Relaxed structures: NpSi

Biaxial strain was applied to NpSi in the (100) plane. Positive strain is tensile. The atoms and the rest of the lattice relaxed, so that the only stress is the imposed one.

NpSi (P21/m), spin-polarized, relaxed in PBEsol (doubtful: this method may have relaxed the cell to another structure than the given one):
{"group": "P2_1/m", "cell": {"a": 4.821, "b": 3.584, "c": 8.589, "beta": 90.39}, "sites": [["Np", "2e", 0.1424, 0.75, 0.2171], ["Np", "2e", 0.3636, 0.75, 0.7153], ["Si", "2e", 0.1644, 0.25, 0.4816], ["Si", "2e", 0.3336, 0.25, 0.9799]]}

NpSi (P21/m), +1.5% biaxial strain in the (100) plane, spin-polarized, relaxed in PBEsol (doubtful: this method may have relaxed the cell to another structure than the given one):
{"group": "P2_1/m", "cell": {"a": 4.775, "b": 3.634, "c": 8.728, "beta": 90.11}, "sites": [["Np", "2e", 0.142, 0.75, 0.218], ["Np", "2e", 0.359, 0.75, 0.7171], ["Si", "2e", 0.1661, 0.25, 0.482], ["Si", "2e", 0.333, 0.25, 0.9813]]}

NpSi (P21/m), +3% biaxial strain in the (100) plane, spin-polarized, relaxed in PBEsol (doubtful: this method may have relaxed the cell to another structure than the given one):
{"group": "P2_1/m", "cell": {"a": 4.726, "b": 3.688, "c": 8.856, "beta": 90.31}, "sites": [["Np", "2e", 0.141, 0.75, 0.7815], ["Np", "2e", 0.3536, 0.75, 0.2808], ["Si", "2e", 0.1674, 0.25, 0.5177], ["Si", "2e", 0.3325, 0.25, 0.0171]]}

NpSi (P21/m), +4.5% biaxial strain in the (100) plane, spin-polarized, relaxed in PBEsol (doubtful: this method may have relaxed the cell to another structure than the given one):
{"group": "P2_1/m", "cell": {"a": 4.668, "b": 3.742, "c": 8.985, "beta": 90.42}, "sites": [["Np", "2e", 0.1433, 0.75, 0.7806], ["Np", "2e", 0.3499, 0.75, 0.2788], ["Si", "2e", 0.1689, 0.25, 0.5165], ["Si", "2e", 0.3311, 0.25, 0.0159]]}

NpSi (P21/m), +4.5% biaxial strain in the (100) plane, other dimensions held, spin-polarized, relaxed in PBEsol (doubtful: this method may have relaxed the cell to another structure than the given one):
{"group": "P2_1/m", "cell": {"a": 4.823, "b": 3.742, "c": 8.986, "beta": 90.41}, "sites": [["Np", "2e", 0.1406, 0.75, 0.2176], ["Np", "2e", 0.3593, 0.75, 0.7178], ["Si", "2e", 0.1625, 0.25, 0.4823], ["Si", "2e", 0.3363, 0.25, 0.9816]]}
